Al2B4N3P3 (Amm2)

The starting structure is that of BN (P6_3/mmc), with 1/2 of the N replaced by P and 1/3 of the B replaced by Al in one ordered arrangement.

Method
Structure relaxed by PBE+D3(BJ) in the program VASP. Also run on that structure: the hybrid HSE06@PBE (GPAW). Relaxed separately: the machine-learned potential PET-OMAD-S+D3(BJ).

Computing times, on virtual CPUs of a shared server
Method | k-points | One run
PBE+D3(BJ) (VASP) | 8×8×4 | not given
r2SCAN+D3(BJ) (VASP) | 8×8×4 | not given
HSE06@PBE (GPAW) | 4×4×2 | 7.7 min on 2 CPUs
PET-OMAD-S+D3(BJ) | n/a | under 1 s on 1 CPU
One run is the wall time to compute the 12-atom cell from scratch, at fixed geometry with those k-points, plus any analysis of its bands, orbitals and charges, which differs between methods.

A machine-learned potential finds that this structure, once disturbed, distorts and gains at least 148 meV per atom. The HSE06@PBE k-mesh misses a band edge, which was reached by a step of 0.14 eV along the PBE+D3(BJ) bands. The formation energy's elemental references include orthorhombic P. In PBE+D3(BJ), the conduction edge lies off the points of symmetry and was only roughly located, which at times puts the electron mass 10% or more off.

Structure
data_Al2B4N3P3
_symmetry_space_group_name_H-M 'Amm2'
_symmetry_Int_Tables_number 38
_cell_length_a 6.412
_cell_length_b 3.088
_cell_length_c 16.17
_cell_angle_alpha 90
_cell_angle_beta 90
_cell_angle_gamma 90
loop_
_atom_site_label
_atom_site_fract_x
_atom_site_fract_y
_atom_site_fract_z
B1 0.5 0 0.0602
B2 0 0 0.9568
B3 0.5 0 0.3744
B4 0 0 0.2878
N1 0.5 0 0.604
N2 0 0 0.0441
N3 0.5 0 0.2846
Al1 0.5 0 0.7236
Al2 0 0 0.5951
P1 0 0 0.3971
P2 0 0 0.7304
P3 0.5 0 0.9418

Stability
At 0 K, PET-OMAD-S+D3(BJ) finds it unstable, with imaginary vibration at the zone centre (down to 228i cm⁻¹).

Properties
Method | Band gap (eV) | Formation energy (eV/atom) | Volume per atom (Å³) | Harmonic-mean electron mass (m_e)
PBE+D3(BJ) | 0.43 | −0.273 | 13.34 | 0.505
HSE06@PBE | 1.04 | n/a | n/a | n/a
PET-OMAD-S+D3(BJ) | n/a | −0.278 | 12.46 | n/a

In PBE+D3(BJ) the gap is indirect; the valence edge is mainly P p; the conduction edge is mainly B p.